Relaxed structures: Ag2CuInS4

One point defect at a time was put into Ag2CuInS4: Ag vacancy (site 2 of 2); Li interstitial. The perfect cell has 32 atoms. Its lattice was held, and the atoms relaxed.

Ag2CuInS4 (I-4), relaxed in r2SCAN+SOC:
{"group": "I-4", "cell": {"a": 5.685, "c": 10.886}, "sites": [["Ag", "2a", 0, 0, 0], ["Ag", "2c", 0, 0.5, 0.25], ["Cu", "2b", 0, 0, 0.5], ["In", "2d", 0, 0.5, 0.75], ["S", "8g", 0.2313, 0.2324, 0.6165]]}

A neutral Ag vacancy (site 2 of 2) in Ag2CuInS4 (I-4), 32-atom cell, relaxed in r2SCAN:
{"group": "I-4", "cell": {"a": 8.042, "c": 21.766}, "sites": [["Ag", "2a", 0, 0, 0], ["Ag", "2b", 0, 0, 0.5], ["Ag", "2c", 0, 0.5, 0.25], ["Ag", "8g", 0.2437, 0.2524, 0.8714], ["Cu", "8g", 0.244, 0.7482, 0.8729], ["In", "4e", 0, 0, 0.2473], ["In", "4f", 0, 0.5, 0.002], ["S", "8g", 0.0174, 0.2484, 0.0687], ["S", "8g", 0.0182, 0.2521, 0.5665], ["S", "8g", 0.0185, 0.7514, 0.3171], ["S", "8g", 0.0192, 0.7412, 0.8133]]}

A neutral Ag vacancy (site 2 of 2) in Ag2CuInS4 (I-4), 32-atom cell, relaxed in PBEsol:
{"group": "I-4", "cell": {"a": 7.926, "c": 21.72}, "sites": [["Ag", "2a", 0, 0, 0], ["Ag", "2b", 0, 0, 0.5], ["Ag", "2c", 0, 0.5, 0.25], ["Ag", "8g", 0.2436, 0.2525, 0.8717], ["Cu", "8g", 0.2438, 0.7483, 0.8727], ["In", "4e", 0, 0, 0.2469], ["In", "4f", 0, 0.5, 0.002], ["S", "8g", 0.0161, 0.2451, 0.0692], ["S", "8g", 0.017, 0.249, 0.5671], ["S", "8g", 0.0171, 0.7486, 0.3174], ["S", "8g", 0.0175, 0.7362, 0.8129]]}

A neutral Ag vacancy (site 2 of 2) in Ag2CuInS4 (I-4), 32-atom cell, relaxed in r2SCAN+SOC:
{"group": "I-4", "cell": {"a": 8.039, "c": 21.772}, "sites": [["Ag", "2a", 0, 0, 0], ["Ag", "2b", 0, 0, 0.5], ["Ag", "2c", 0, 0.5, 0.25], ["Ag", "8g", 0.2438, 0.2529, 0.8714], ["Cu", "8g", 0.2441, 0.7487, 0.8729], ["In", "4e", 0, 0, 0.2472], ["In", "4f", 0, 0.5, 0.002], ["S", "8g", 0.0169, 0.2484, 0.0687], ["S", "8g", 0.0184, 0.7514, 0.317], ["S", "8g", 0.0185, 0.252, 0.5664], ["S", "8g", 0.0191, 0.7412, 0.8133]]}

A neutral Li interstitial in Ag2CuInS4 (I-4), 32-atom cell, relaxed in r2SCAN:
33
Lattice="-5.6867 -5.6867 0 -5.6867 5.6867 0 -5.6867 0 -10.8832" pbc="T T T"
Cu -8.53 -2.843 -10.882
Ag -5.687 0 -10.821
Ag -11.373 0 -10.695
S -9.827 -1.551 -9.574
S -7.222 1.55 -9.627
S -12.919 1.551 -9.574
S -9.838 4.137 -9.627
In -11.376 -2.861 -8.161
Ag -14.246 -0.017 -8.164
Ag -8.501 0.017 -8.164
In -11.371 2.861 -8.161
S -10.07 -4.377 -6.702
S -12.695 -1.328 -6.74
S -6.99 -1.309 -6.702
S -10.052 1.328 -6.74
Ag -8.53 -2.843 -5.481
Cu -11.373 0 -5.502
Ag -8.53 2.843 -5.483
Cu -5.687 0 -5.44
S -6.973 -4.351 -4.235
S -10.087 -1.335 -4.235
S -4.315 -1.284 -4.122
S -7.058 1.284 -4.122
Ag -5.71 -2.874 -2.722
In -8.702 0.015 -2.725
In -2.671 -0.015 -2.725
Ag -5.664 2.874 -2.722
Li -5.687 0 -2.6
S -7.239 -1.435 -1.31
S -4.134 1.435 -1.31
S -9.897 1.552 -1.224
S -7.163 4.135 -1.224
Cu -8.53 -2.843 -0.036

A neutral Li interstitial in Ag2CuInS4 (I-4), 32-atom cell, relaxed in PBEsol:
33
Lattice="-5.6042 -5.6042 0 -5.6042 5.6042 0 -5.6042 0 -10.8599" pbc="T T T"
Cu -8.406 -2.802 -10.85
Ag -5.604 0 -10.804
Ag -11.208 0 -10.723
S -9.681 -1.497 -9.566
S -12.736 1.497 -9.566
S -7.125 1.502 -9.61
S -9.688 4.102 -9.61
In -11.21 -2.814 -8.143
Ag -14.046 -0.006 -8.143
Ag -8.371 0.006 -8.143
In -11.207 2.814 -8.143
S -9.906 -4.318 -6.673
S -12.538 -1.296 -6.718
S -6.907 -1.286 -6.673
S -9.879 1.296 -6.718
Ag -8.406 -2.802 -5.461
Cu -11.208 0 -5.489
Ag -8.406 2.802 -5.475
Cu -5.604 0 -5.41
S -6.856 -4.261 -4.231
S -9.956 -1.344 -4.231
S -4.25 -1.292 -4.13
S -6.958 1.292 -4.13
Ag -5.624 -2.813 -2.716
In -8.587 0.015 -2.717
In -2.622 -0.015 -2.717
Ag -5.584 2.813 -2.716
Li -5.604 0 -2.611
S -7.123 -1.431 -1.293
S -4.085 1.431 -1.293
S -9.778 1.544 -1.21
S -7.034 4.06 -1.21
Cu -8.406 -2.802 -0.027

A neutral Li interstitial in Ag2CuInS4 (I-4), 32-atom cell, relaxed in r2SCAN+SOC:
33
Lattice="-5.6847 -5.6847 0 -5.6847 5.6847 0 -5.6847 0 -10.8861" pbc="T T T"
Cu -8.527 -2.842 -10.884
Ag -5.685 0 -10.825
Ag -11.369 0 -10.698
S -9.824 -1.549 -9.576
S -12.915 1.549 -9.576
S -7.218 1.549 -9.63
S -9.836 4.136 -9.63
In -11.371 -2.861 -8.163
Ag -14.24 -0.018 -8.167
Ag -8.499 0.018 -8.167
In -11.368 2.861 -8.163
S -10.065 -4.376 -6.704
S -12.69 -1.329 -6.742
S -6.989 -1.309 -6.704
S -10.048 1.329 -6.742
Ag -8.527 -2.842 -5.481
Cu -11.369 0 -5.504
Ag -8.527 2.842 -5.484
Cu -5.685 0 -5.443
S -6.97 -4.35 -4.236
S -10.084 -1.335 -4.236
S -4.314 -1.284 -4.123
S -7.055 1.284 -4.123
Ag -5.707 -2.873 -2.722
In -8.698 0.015 -2.726
In -2.671 -0.015 -2.726
Ag -5.662 2.873 -2.722
Li -5.685 0 -2.601
S -7.236 -1.435 -1.31
S -4.133 1.435 -1.31
S -9.893 1.551 -1.225
S -7.161 4.134 -1.225
Cu -8.527 -2.842 -0.035
